Relaxed structures: MgZnO2

Films of MgZnO2 with (010) faces were cut to different thicknesses. Each has the bulk's composition, and bare surfaces. Indices refer to the conventional cell of the ordered crystal (Pmc21). On the hexagonal axes of the simpler crystal in which Mg and Zn aren't told apart, (010) is of the type {10-10}. The in-plane lattice was held at the bulk's, and all atoms relaxed.

The (010) surface of MgZnO2 (Pmc21), 5.6 Å film, relaxed in r2SCAN:
8
Lattice="5.1532 0 0 0 3.2655 0 0 0 16.768" pbc="T T F"
O 3.222 1.633 6.533
Mg 5.073 1.633 6.85
Zn 2.599 0 7.274
O 0.646 0 7.466
O 3.223 0 9.302
Zn 0.023 0 9.494
Mg 2.496 1.633 9.918
O 0.645 1.633 10.235

The (010) surface of MgZnO2 (Pmc21), 5.6 Å film, relaxed in r2SCAN+rVV10:
8
Lattice="5.1372 0 0 0 3.2582 0 0 0 16.768" pbc="T T F"
O 3.208 1.629 6.53
Mg 5.06 1.629 6.836
Zn 2.595 0 7.287
O 0.641 0 7.467
O 3.21 0 9.301
Zn 0.027 0 9.481
Mg 2.492 1.629 9.932
O 0.639 1.629 10.238

The (010) surface of MgZnO2 (Pmc21), 11.2 Å film, relaxed in r2SCAN:
16
Lattice="5.1532 0 0 0 3.2655 0 0 0 22.3773" pbc="T T F"
O 3.192 1.633 6.542
Mg 5.058 1.633 6.781
Zn 2.612 0 7.367
O 0.616 0 7.456
O 3.198 0 9.323
Zn 0.012 0 9.376
Mg 2.608 1.633 10.207
O 0.632 1.633 10.279
O 3.208 1.633 12.098
Mg 0.031 1.633 12.17
Zn 2.588 0 13.001
O 0.621 0 13.054
O 3.192 0 14.921
Zn 0.035 0 15.011
Mg 2.481 1.633 15.596
O 0.616 1.633 15.835

The (010) surface of MgZnO2 (Pmc21), 11.2 Å film, relaxed in r2SCAN+rVV10:
16
Lattice="5.1372 0 0 0 3.2582 0 0 0 22.3773" pbc="T T F"
O 3.179 1.629 6.544
Mg 5.045 1.629 6.779
Zn 2.605 0 7.378
O 0.613 0 7.463
O 3.187 0 9.327
Zn 0.013 0 9.378
Mg 2.6 1.629 10.21
O 0.629 1.629 10.281
O 3.197 1.629 12.096
Mg 0.031 1.629 12.167
Zn 2.582 0 13
O 0.618 0 13.051
O 3.181 0 14.914
Zn 0.037 0 15
Mg 2.476 1.629 15.599
O 0.611 1.629 15.833

The (010) surface of MgZnO2 (Pmc21), 16.8 Å film, relaxed in r2SCAN:
24
Lattice="5.1532 0 0 0 3.2655 0 0 0 27.9867" pbc="T T F"
O 3.186 1.633 6.542
Mg 5.052 1.633 6.776
Zn 2.607 0 7.369
O 0.61 0 7.452
O 3.191 0 9.325
Zn 0.004 0 9.369
Mg 2.603 1.633 10.215
O 0.625 1.633 10.275
O 3.199 1.633 12.103
Mg 0.021 1.633 12.156
Zn 2.601 0 13.048
O 0.614 0 13.057
Zn 0.025 0 14.939
O 3.19 0 14.93
Mg 2.598 1.633 15.831
O 0.622 1.633 15.884
O 3.202 1.633 17.712
Mg 0.027 1.633 17.771
Zn 2.581 0 18.618
O 0.615 0 18.662
O 3.187 0 20.535
Zn 0.03 0 20.618
Mg 2.476 1.633 21.211
O 0.61 1.633 21.445

The (010) surface of MgZnO2 (Pmc21), 16.8 Å film, relaxed in r2SCAN+rVV10:
24
Lattice="5.1372 0 0 0 3.2582 0 0 0 27.9867" pbc="T T F"
O 3.175 1.629 6.55
Mg 5.041 1.629 6.78
Zn 2.602 0 7.386
O 0.608 0 7.466
O 3.18 0 9.334
Zn 0.006 0 9.377
Mg 2.595 1.629 10.224
O 0.622 1.629 10.283
O 3.187 1.629 12.107
Mg 0.02 1.629 12.16
O 0.61 0 13.059
Zn 2.593 0 13.05
Zn 0.024 0 14.936
O 3.178 0 14.928
Mg 2.589 1.629 15.827
O 0.618 1.629 15.88
O 3.191 1.629 17.703
Mg 0.026 1.629 17.763
Zn 2.575 0 18.61
O 0.611 0 18.652
O 3.177 0 20.521
Zn 0.033 0 20.601
Mg 2.473 1.629 21.207
O 0.606 1.629 21.436

The (010) surface of MgZnO2 (Pmc21), 22.4 Å film, relaxed in r2SCAN:
32
Lattice="5.1532 0 0 0 3.2655 0 0 0 33.596" pbc="T T F"
O 3.184 1.633 6.54
Mg 5.05 1.633 6.774
O 0.607 0 7.45
Zn 2.604 0 7.368
O 3.188 0 9.323
Zn 0.001 0 9.367
Mg 2.6 1.633 10.215
O 0.622 1.633 10.272
O 3.195 1.633 12.102
Mg 0.018 1.633 12.153
Zn 2.599 0 13.049
O 0.611 0 13.054
Zn 0.02 0 14.933
O 3.187 0 14.93
Mg 2.596 1.633 15.838
O 0.619 1.633 15.88
O 3.196 1.633 17.716
Mg 0.019 1.633 17.758
O 0.61 0 18.666
Zn 2.596 0 18.663
Zn 0.022 0 20.547
O 3.187 0 20.542
Mg 2.594 1.633 21.443
O 0.619 1.633 21.494
O 3.199 1.633 23.324
Mg 0.024 1.633 23.381
Zn 2.578 0 24.229
O 0.612 0 24.273
O 3.184 0 26.146
Zn 0.027 0 26.228
Mg 2.473 1.633 26.822
O 0.607 1.633 27.056

The (010) surface of MgZnO2 (Pmc21), 22.4 Å film, relaxed in PBEsol:
32
Lattice="5.1582 0 0 0 3.2701 0 0 0 33.596" pbc="T T F"
O 3.172 1.635 6.536
Mg 5.041 1.635 6.806
Zn 2.604 0 7.364
O 0.613 0 7.466
O 3.197 0 9.317
Zn 0.001 0 9.378
Mg 2.605 1.635 10.209
O 0.621 1.635 10.277
O 3.196 1.635 12.105
Mg 0.019 1.635 12.164
Zn 2.603 0 13.047
O 0.62 0 13.064
Zn 0.022 0 14.938
O 3.198 0 14.924
Mg 2.601 1.635 15.831
O 0.617 1.635 15.88
O 3.197 1.635 17.716
Mg 0.021 1.635 17.765
O 0.619 0 18.672
Zn 2.601 0 18.658
Zn 0.024 0 20.549
O 3.199 0 20.532
Mg 2.598 1.635 21.432
O 0.617 1.635 21.491
O 3.2 1.635 23.319
Mg 0.026 1.635 23.387
Zn 2.58 0 24.218
O 0.618 0 24.279
O 3.192 0 26.13
Zn 0.025 0 26.232
Mg 2.462 1.635 26.79
O 0.593 1.635 27.06

The (010) surface of MgZnO2 (Pmc21), 22.4 Å film, relaxed in r2SCAN+rVV10:
32
Lattice="5.1372 0 0 0 3.2582 0 0 0 33.596" pbc="T T F"
O 3.173 1.629 6.555
Mg 5.04 1.629 6.784
Zn 2.6 0 7.391
O 0.607 0 7.47
O 3.177 0 9.339
Zn 0.004 0 9.381
Mg 2.592 1.629 10.229
O 0.619 1.629 10.287
O 3.184 1.629 12.112
Mg 0.017 1.629 12.163
O 0.607 0 13.062
Zn 2.591 0 13.057
Zn 0.019 0 14.937
O 3.174 0 14.935
Mg 2.586 1.629 15.84
O 0.614 1.629 15.882
O 3.183 1.629 17.714
Mg 0.018 1.629 17.756
O 0.606 0 18.661
Zn 2.588 0 18.659
Zn 0.022 0 20.539
O 3.175 0 20.534
Mg 2.586 1.629 21.433
O 0.615 1.629 21.484
O 3.188 1.629 23.309
Mg 0.024 1.629 23.367
Zn 2.572 0 24.215
O 0.609 0 24.257
O 3.175 0 26.126
Zn 0.032 0 26.205
Mg 2.471 1.629 26.812
O 0.605 1.629 27.041
